Cubic TiCrIrZn from first principles

The starting structure is a calculated one from the Open Quantum Materials Database.

How was it computed?
Structure relaxed by PBEsol in the program VASP. Also run on that structure: rSCAN (GPAW). Relaxed separately: the machine-learned potential PET-OMat-S.

Computing times, on virtual CPUs of a shared Intel Xeon server
Method | k-points | One run
PBEsol (VASP) | 12×12×12 | not given
rSCAN (GPAW) | 12×12×12 | 3 min on 6 CPUs
PET-OMat-S | n/a | under 1 s on 1 CPU
PBEsol+DMFT (w2dynamics) | 14×14×14 | not given
One run is the wall time to compute the 4-atom cell from scratch, at fixed geometry with those k-points, plus any analysis of its bands, orbitals and charges, which differs between methods. DMFT's k-points and times are for primitive cells, which can have fewer atoms, and one run covers its bands and all the iterations of its loop.

The orbital moments come from the runs for the magnetic anisotropy, which add spin-orbit coupling to each method's collinear density on a finer k-mesh than the one listed (in the first method, 13×13×13), with the spins along a cube axis. The element is Cr. Such a moment is a mean over its atoms, is positive along an atom's spin, and counts only what lies near the atom, in a way that differs between programs. In tests, PBEsol's were about right for Ni, but 25 to 40% below the measured ones for Fe and Co. Bulk TiCrIrZn was computed with parallel spins. At its relaxed geometry under PBEsol, one antiparallel start ends about 210 meV per magnetic atom higher, and no other order was tried. The k-mesh alone can make changes of about 3% in the density of states, so its trend here is hardly resolved.

What does the calculation predict?
Property | PBEsol | PET-OMat-S | rSCAN
Formation energy (eV/atom) | −0.354 | −0.387 | n/a
Spin moment per atom (μB) | 0.73 | n/a | 0.75
Volume per atom (Å³) | 13.78 | 14.35 | n/a
Orbital moment of the most magnetic element (μB) | 0.044 | n/a | n/a

It has no band gap in PBEsol, and the states at the Fermi level are mainly Cr d and Ti d. Dynamical mean-field theory (PBEsol+DMFT in w2dynamics; U = 4.5 eV and J = 0.7 eV on Cr d; U = 3.7 eV and J = 0.57 eV on Ti d) describes the paramagnet at 600 K. Such results depend on U and J. The paramagnet is a bad metal, in which d electrons of Cr scatter too strongly to form quasiparticles, so it has no mass enhancement. It has unscreened d moments of up to 3.1 μB.

What is known of its stability?
At 0 K, PBEsol finds no imaginary vibration at the zone centre.

Where are the atoms?
The crystal is cubic (F-43m). Its primitive cell in extended XYZ format, in Å:
4
Lattice="3.0207 -2.136 -2.136 0 0 -4.2719 3.0207 2.136 -2.136" pbc="T T T"
Ti 0 0 0
Cr 4.531 0 -6.408
Zn 3.021 0 -4.272
Ir 1.51 0 -2.136